Cubic SnCoGe from first principles

The starting structure is a calculated one from the Alexandria database (agm001234915).

Method
Our DFT code relaxed the cell in r2SCAN, with our DFT code's soft PAW datasets, plane waves to 500 eV, Gaussian smearing of 0.1 eV. A copy was also relaxed with PBEsol (our DFT code).

Computing times, on virtual CPUs of a shared Intel Xeon server
Method | k-points | One run
r2SCAN (our DFT code) | 12×12×12 | 59 s on 1 CPU
PBEsol (our DFT code) | 12×12×12 | 24 s on 1 CPU
r2SCAN-L (VASP) | 12×12×12 | not given
r2SCAN+rVV10 (our DFT code) | 12×12×12 | 28 s on 1 CPU
HSE06 (our DFT code) | 10×10×10 | 66 s on 4 CPUs
HSE12 (our DFT code) | 10×10×10 | 50 s on 4 CPUs
RPA@r2SCAN (VASP) | n/a | not given
PBEsol+DMFT (w2dynamics) | 18×18×18 | not given
One run is the wall time to compute the 3-atom cell from scratch, at fixed geometry with those k-points, plus any analysis of its bands, orbitals and charges, which differs between methods. The RPA's time for a cell covers about twenty starts of its program, on the primitive cell and several k-meshes, which count as one run. DMFT's k-points and times are for primitive cells, which can have fewer atoms, and one run covers its bands and all the iterations of its loop.

The properties listed below are for a state with no moment on Co. The plasma energy is the unscreened one, from the bands' slopes on the Fermi surface, which was sampled on a fine grid of its own, and not on the k-mesh. It is not the plasmon's energy, which is shifted by transitions between bands. Among metals that have been measured, Drude fits to optical data mostly come within 10% of such values for simple and noble metals. They are up to about 40% lower for transition metals and their compounds, and lower still for strongly correlated ones. The resistivity is only the part that phonons cause in a perfect, ordered crystal, by the Boltzmann equation with harmonic phonons and no thermal expansion. In tests, half of 74 compounds measured 1.1 to 2 times r2SCAN's value, or 1.2 to 2.1 times PBEsol's, in part from their defects. A quarter measured more, carbides often several times as much, and a few about a third less than was computed.

Properties
Property | r2SCAN | PBEsol
Formation energy (eV/atom) | 0.065 | −0.123
Volume per atom (Å³) | 17.04 | 16.86
Resistivity from phonons at 300 K (mean over directions), in μΩ cm | 20.6 | 19.8
Drude plasma energy (mean over directions), in eV | 5.19 | 5.25

It has no band gap in r2SCAN, and the states at the Fermi level are mainly Co d and Ge p. It has none in HSE06 or HSE12 either. BLYP in the program VASP disagrees on the volume per atom, giving 18.98 Å³. Dynamical mean-field theory (PBEsol+DMFT in w2dynamics; U = 7.3 eV and J = 0.88 eV on Co d) describes the paramagnet at 600 K. Such results depend on U and J. The paramagnet is a Fermi liquid. It has a mass enhancement of 1.2 and no large unscreened d moment.

Stability
At 0 K, r2SCAN finds no imaginary vibration in a supercell of 192 atoms. In r2SCAN it is unstable against its elements. The RPA's numerical error is about 5 meV per atom in a crystal with a clear gap and 15 in one without, or at times three times that, so it doesn't resolve smaller differences. Its formation energies count from magnetic elements whose own energies can be 0.1 to 0.2 eV per atom off. In RPA@r2SCAN (VASP), at the r2SCAN geometry, this crystal's formation energy from the elements is 0.008 eV/atom.

Structure
Cubic, F-43m (No. 216), with a = 5.892 Å
Co 4a (0, 0, 0)
Ge 4d (1/4, 1/4, 3/4)
Sn 4c (1/4, 1/4, 1/4)